Orthorhombic Be2Hg3S4Se from first principles

This crystal was derived from Mg2Zn3S4Se (Imm2; itself made from Zn5S4Se by substitution) by replacing Zn by Hg, then replacing Mg by Be.

Structure relaxed by HSE06 in the program VASP. Relaxed separately: r2SCAN (VASP) and the machine-learned potential MACE-MPA-0.

Computing times, on virtual CPUs of a shared Intel Xeon server
Method | k-points | One run
HSE06 (VASP) | 3×3×3 | 4.6 min on 4 CPUs
r2SCAN (VASP) | 6×6×6 | 2.9 min on 2 CPUs
MS-PBEl (VASP) | 6×6×6 | 2.1 min on 2 CPUs
MACE-MPA-0 | n/a | under 1 s on 1 CPU
One run is the wall time to compute the 10-atom cell from scratch, at fixed geometry with those k-points, plus any analysis of its bands, orbitals and charges, which differs between methods. Semilocal runs correct the energies, forces and stresses of HSE06 (VASP) for a coarse k-mesh, and a single run's time leaves them out.

Spin-orbit coupling is left out of the properties listed below, though the crystal holds Hg. The formation energy's elemental references include the S8 molecule. The HSE06 k-mesh is coarse, which can put its gap about 0.1 eV off.

The crystal is orthorhombic (Imm2). Its primitive cell in extended XYZ format, in Å:
10
Lattice="0 -3.8103 0 -3.8455 0 0 1.9228 -1.9051 -14.5297" pbc="T T T"
Be 0 -3.81 -8.703
Be 0 -3.81 -2.969
S 0 -1.905 -9.771
S -1.923 -3.81 -13.111
S -1.923 -3.81 -1.916
S 0 -1.905 -4.031
Hg -1.923 -1.905 -5.695
Hg -1.923 -1.905 -11.44
Hg -1.923 -1.905 -0.234
Se -1.923 -3.81 -7.513

At 0 K, MACE-MPA-0 finds no imaginary vibration in a supercell of 40 atoms.

Band gap (eV): HSE06 gives 1.41, r2SCAN gives 0.77
Formation energy (eV/atom): HSE06 gives −0.491, r2SCAN gives −0.495, MACE-MPA-0 gives −0.397
Volume per atom (Å³): HSE06 gives 21.29, r2SCAN gives 21.41, MACE-MPA-0 gives 21.86
Bulk modulus (GPa): MACE-MPA-0 gives 57

In HSE06 the gap is direct; the valence edge is mainly Se p and S p; the conduction edge is mainly Hg s and S s. PBEsol in the program Quantum ESPRESSO disagrees on the band gap, giving 0.37 eV. PBEsol+D3(BJ) in the program VASP disagrees on the band gap, giving 0.39 eV.